Trigonal Ga2SbN2As from first principles

Ga2SbN2As was modelled from Ga2AlN2As (P3m1; itself made from GaN by substitution) by replacing Al by Sb.

Method
Our DFT code relaxed the cell in r2SCAN, with our DFT code's soft PAW datasets, plane waves to 500 eV, Gaussian smearing of 0.1 eV. A copy was also relaxed with PBEsol (our DFT code).

Computing times, on virtual CPUs of a shared AMD EPYC server
Method | k-points | One run
r2SCAN (our DFT code) | 12×12×4 | 61 s on 1 CPU
PBEsol (our DFT code) | 12×12×4 | 33 s on 1 CPU
r2SCAN+D3(BJ) (VASP) | 12×12×4 | not given
HSE06 (our DFT code) | 10×10×3 | 58 s on 4 CPUs
One run is the wall time to compute the 6-atom cell from scratch, at fixed geometry with those k-points, plus any analysis of its bands, orbitals and charges, which differs between methods.

A machine-learned potential finds that this structure, once disturbed, distorts and gains at least 85 meV per atom. The plasma energy is the unscreened one, from the bands' slopes on the Fermi surface, which was sampled on a fine grid of its own, and not on the k-mesh. It is not the plasmon's energy, which is shifted by transitions between bands. Among metals that have been measured, Drude fits to optical data mostly come within 10% of such values for simple and noble metals. They are up to about 40% lower for transition metals and their compounds, and lower still for strongly correlated ones. The mean over directions is a root mean square, and can be far from the value in any one direction: here the values in the basal plane and along c differ by a factor of up to 7.1. In so anisotropic a metal, the value for the direction that conducts least is rough, and can be off twofold or more. The product ρλ of resistivity and mean free path follows from the Fermi surface alone, which was sampled on a fine grid of its own, and not on the k-mesh. It assumes one mean free path λ for all electrons, and gives neither ρ nor λ by itself. The smaller it is, the less resistivity a thin film's or wire's surfaces add. As a guide to real films it is rough: among metals that have been measured, fits to resistivity against thickness match it for some, and are larger for most, at times tenfold. The mean over directions is a harmonic one, and can be far from the value in any one direction: here the values in the basal plane and along c differ more than tenfold.

Structure
data_Ga2SbN2As
_symmetry_space_group_name_H-M 'P3m1'
_symmetry_Int_Tables_number 156
_cell_length_a 3.797
_cell_length_b 3.797
_cell_length_c 8.276
_cell_angle_alpha 90
_cell_angle_beta 90
_cell_angle_gamma 120
loop_
_atom_site_label
_atom_site_fract_x
_atom_site_fract_y
_atom_site_fract_z
N1 0.6667 0.3333 0.0981
N2 0.3333 0.6667 0.3888
Sb1 0.6667 0.3333 0.3504
Ga1 0 0 0.0378
Ga2 0.3333 0.6667 0.6321
As1 0 0 0.7428

Properties
Property | r2SCAN | PBEsol
Formation energy (eV/atom) | 0.207 | 0.203
Volume per atom (Å³) | 17.22 | 17.09
Drude plasma energy (mean over directions), in eV | 3.01 | 2.99
Resistivity times mean free path, ρλ (mean over directions), in 10⁻¹⁶ Ω m² | 36.9 | 35.8

It has no band gap in r2SCAN. It has none in HSE06 either. Local-orbital rev-vdW-DF2 in the program CP2K has no result, as it failed a test of convergence.

Stability
At 0 K, PBEsol finds no imaginary vibration at the zone centre, though the machine-learned potential PET-MAD-S 1.6 finds it unstable, with imaginary vibration in a supercell of 24 atoms (down to 392i cm⁻¹). In r2SCAN it is unstable against its elements.